Relaxed structures: TiSi2

Hydrostatic pressure was applied to TiSi2. The atoms and the lattice relaxed at each pressure.

TiSi2 (Fddd), relaxed in revPBE (Quantum ESPRESSO):
{"group": "Fddd", "origin": 2, "cell": {"a": 4.822, "b": 8.296, "c": 8.585}, "sites": [["Si", "16f", 0.125, 0.2875, 0.125], ["Ti", "8b", 0.125, 0.125, 0.625]]}

TiSi2 (Fddd), relaxed in MS2 (VASP):
{"group": "Fddd", "origin": 2, "cell": {"a": 4.783, "b": 8.233, "c": 8.496}, "sites": [["Si", "16f", 0.125, 0.2883, 0.125], ["Ti", "8b", 0.125, 0.125, 0.625]]}

TiSi2 (Fddd), at 1.5 GPa, relaxed in PBEsol (VASP):
{"group": "Fddd", "origin": 2, "cell": {"a": 4.746, "b": 8.151, "c": 8.476}, "sites": [["Si", "16f", 0.125, 0.2889, 0.125], ["Ti", "8b", 0.125, 0.125, 0.625]]}

TiSi2 (Fddd), at 3 GPa, relaxed in PBEsol (VASP):
{"group": "Fddd", "origin": 2, "cell": {"a": 4.731, "b": 8.121, "c": 8.456}, "sites": [["Si", "16f", 0.125, 0.2889, 0.125], ["Ti", "8b", 0.125, 0.125, 0.625]]}

TiSi2 (Fddd), at 6 GPa, relaxed in PBEsol (VASP):
{"group": "Fddd", "origin": 2, "cell": {"a": 4.702, "b": 8.064, "c": 8.417}, "sites": [["Si", "16f", 0.125, 0.289, 0.125], ["Ti", "8b", 0.125, 0.125, 0.625]]}

TiSi2 (Fddd), at 6 GPa, relaxed in revPBE (Quantum ESPRESSO):
{"group": "Fddd", "origin": 2, "cell": {"a": 4.755, "b": 8.163, "c": 8.496}, "sites": [["Si", "16f", 0.125, 0.2878, 0.125], ["Ti", "8b", 0.125, 0.125, 0.625]]}

TiSi2 (Fddd), at 6 GPa, relaxed in MS2 (VASP):
{"group": "Fddd", "origin": 2, "cell": {"a": 4.717, "b": 8.112, "c": 8.417}, "sites": [["Si", "16f", 0.125, 0.2886, 0.125], ["Ti", "8b", 0.125, 0.125, 0.625]]}
